Relaxed structures: Sr2PbGe2

Films of Sr2PbGe2 with (100) faces were cut to different thicknesses. Each has the bulk's composition, and bare surfaces. The in-plane lattice was held at the bulk's, and all atoms relaxed.

Sr2PbGe2 (Cmmm), relaxed in r2SCAN:
{"group": "Cmmm", "cell": {"a": 4.04, "b": 15.39, "c": 4.668}, "sites": [["Ge", "4j", 0, 0.2983, 0.5], ["Pb", "2c", 0, 0.5, 0.5], ["Sr", "4i", 0, 0.1307, 0]]}

Sr2PbGe2 (Cmmm), relaxed in PBEsol:
{"group": "Cmmm", "cell": {"a": 4.028, "b": 15.22, "c": 4.585}, "sites": [["Ge", "4j", 0, 0.2992, 0.5], ["Pb", "2c", 0, 0.5, 0.5], ["Sr", "4i", 0, 0.1312, 0]]}

Sr2PbGe2 (Cmmm), relaxed in r2SCAN+rVV10:
{"group": "Cmmm", "cell": {"a": 4.023, "b": 15.296, "c": 4.636}, "sites": [["Ge", "4j", 0, 0.2985, 0.5], ["Pb", "2c", 0, 0.5, 0.5], ["Sr", "4i", 0, 0.1302, 0]]}

The (100) surface of Sr2PbGe2 (Cmmm), 4.0 Å film, relaxed in r2SCAN:
10
Lattice="4.6679 0 0 0 15.3905 0 0 0 15.0139" pbc="T T F"
Sr 0 5.284 6.132
Sr 0 10.106 6.132
Ge 2.334 3.074 6.554
Ge 2.334 12.316 6.554
Pb 2.334 7.695 7.309
Pb 2.334 0 7.705
Ge 2.334 4.621 8.46
Ge 2.334 10.77 8.46
Sr 0 2.411 8.882
Sr 0 12.979 8.882

The (100) surface of Sr2PbGe2 (Cmmm), 4.0 Å film, relaxed in PBEsol:
10
Lattice="4.5849 0 0 0 15.2186 0 0 0 15.0139" pbc="T T F"
Sr 0 5.18 6.117
Sr 0 10.038 6.117
Ge 2.292 2.982 6.57
Ge 2.292 12.237 6.57
Pb 2.292 7.609 7.293
Pb 2.292 0 7.721
Ge 2.292 4.627 8.444
Ge 2.292 10.591 8.444
Sr 0 2.429 8.897
Sr 0 12.789 8.897

The (100) surface of Sr2PbGe2 (Cmmm), 4.0 Å film, relaxed in r2SCAN+rVV10:
10
Lattice="4.6357 0 0 0 15.2991 0 0 0 15.0139" pbc="T T F"
Sr 0 5.243 6.114
Sr 0 10.056 6.114
Ge 2.318 3.039 6.561
Ge 2.318 12.26 6.561
Pb 2.318 7.65 7.306
Pb 2.318 0 7.708
Ge 2.318 4.61 8.453
Ge 2.318 10.689 8.453
Sr 0 2.407 8.9
Sr 0 12.892 8.9

The (100) surface of Sr2PbGe2 (Cmmm), 6.0 Å film, relaxed in r2SCAN:
15
Lattice="4.6679 0 0 0 15.3905 0 0 0 17.0278" pbc="T T F"
Ge 2.334 3.044 6.328
Ge 2.334 12.346 6.328
Sr 0 5.317 6.494
Sr 0 10.073 6.494
Pb 2.334 0 6.863
Sr 0 1.976 8.514
Ge 2.334 4.235 8.514
Pb 2.334 7.695 8.514
Ge 2.334 11.155 8.514
Sr 0 13.415 8.514
Pb 2.334 0 10.165
Sr 0 5.317 10.534
Sr 0 10.073 10.534
Ge 2.334 3.044 10.7
Ge 2.334 12.346 10.7

The (100) surface of Sr2PbGe2 (Cmmm), 6.0 Å film, relaxed in PBEsol:
15
Lattice="4.5849 0 0 0 15.2186 0 0 0 17.0278" pbc="T T F"
Ge 2.292 2.987 6.324
Ge 2.292 12.232 6.324
Sr 0 5.29 6.521
Sr 0 9.929 6.521
Pb 2.292 0 6.871
Sr 0 1.969 8.514
Ge 2.292 4.215 8.514
Pb 2.292 7.609 8.514
Ge 2.292 11.004 8.514
Sr 0 13.249 8.514
Pb 2.292 0 10.157
Sr 0 5.29 10.507
Sr 0 9.929 10.507
Ge 2.292 2.987 10.704
Ge 2.292 12.232 10.704

The (100) surface of Sr2PbGe2 (Cmmm), 6.0 Å film, relaxed in r2SCAN+rVV10:
15
Lattice="4.6357 0 0 0 15.2991 0 0 0 17.0278" pbc="T T F"
Ge 2.318 3.018 6.327
Ge 2.318 12.281 6.327
Sr 0 5.302 6.496
Sr 0 9.997 6.496
Pb 2.318 0 6.867
Sr 0 1.966 8.514
Ge 2.318 4.217 8.514
Pb 2.318 7.65 8.514
Ge 2.318 11.082 8.514
Sr 0 13.333 8.514
Pb 2.318 0 10.161
Sr 0 5.302 10.532
Sr 0 9.997 10.532
Ge 2.318 3.018 10.7
Ge 2.318 12.281 10.7

The (100) surface of Sr2PbGe2 (Cmmm), 8.1 Å film, relaxed in r2SCAN:
20
Lattice="4.6679 0 0 0 15.3905 0 0 0 19.0418" pbc="T T F"
Sr 0 5.228 6.34
Sr 0 10.163 6.34
Ge 2.334 2.947 6.39
Ge 2.334 12.444 6.39
Pb 2.334 0 7.211
Pb 2.334 7.695 8.289
Ge 2.334 4.401 8.403
Ge 2.334 10.989 8.403
Sr 0 2.048 8.635
Sr 0 13.343 8.635
Sr 0 5.648 10.407
Sr 0 9.743 10.407
Ge 2.334 3.294 10.639
Ge 2.334 12.096 10.639
Pb 2.334 0 10.753
Pb 2.334 7.695 11.831
Sr 0 2.467 12.701
Ge 2.334 4.748 12.652
Ge 2.334 10.642 12.652
Sr 0 12.923 12.701

The (100) surface of Sr2PbGe2 (Cmmm), 8.1 Å film, relaxed in PBEsol:
20
Lattice="4.5849 0 0 0 15.2186 0 0 0 19.0418" pbc="T T F"
Ge 2.292 2.919 6.386
Sr 0 5.205 6.363
Sr 0 10.014 6.363
Ge 2.292 12.3 6.386
Pb 2.292 0 7.178
Pb 2.292 7.609 8.345
Ge 2.292 4.379 8.411
Ge 2.292 10.84 8.411
Sr 0 2.041 8.635
Sr 0 13.178 8.635
Sr 0 5.569 10.406
Sr 0 9.65 10.406
Ge 2.292 3.231 10.63
Ge 2.292 11.988 10.63
Pb 2.292 0 10.697
Pb 2.292 7.609 11.864
Sr 0 2.405 12.678
Ge 2.292 4.69 12.656
Ge 2.292 10.528 12.656
Sr 0 12.814 12.678

The (100) surface of Sr2PbGe2 (Cmmm), 8.1 Å film, relaxed in r2SCAN+rVV10:
20
Lattice="4.6357 0 0 0 15.2991 0 0 0 19.0418" pbc="T T F"
Sr 0 5.213 6.339
Sr 0 10.086 6.339
Ge 2.318 2.917 6.393
Ge 2.318 12.382 6.393
Pb 2.318 0 7.216
Pb 2.318 7.65 8.291
Ge 2.318 4.376 8.403
Ge 2.318 10.923 8.403
Sr 0 2.034 8.649
Sr 0 13.265 8.649
Sr 0 5.616 10.393
Sr 0 9.683 10.393
Ge 2.318 3.273 10.639
Ge 2.318 12.026 10.639
Pb 2.318 0 10.751
Pb 2.318 7.65 11.826
Ge 2.318 4.732 12.648
Ge 2.318 10.567 12.648
Sr 0 2.437 12.703
Sr 0 12.862 12.703
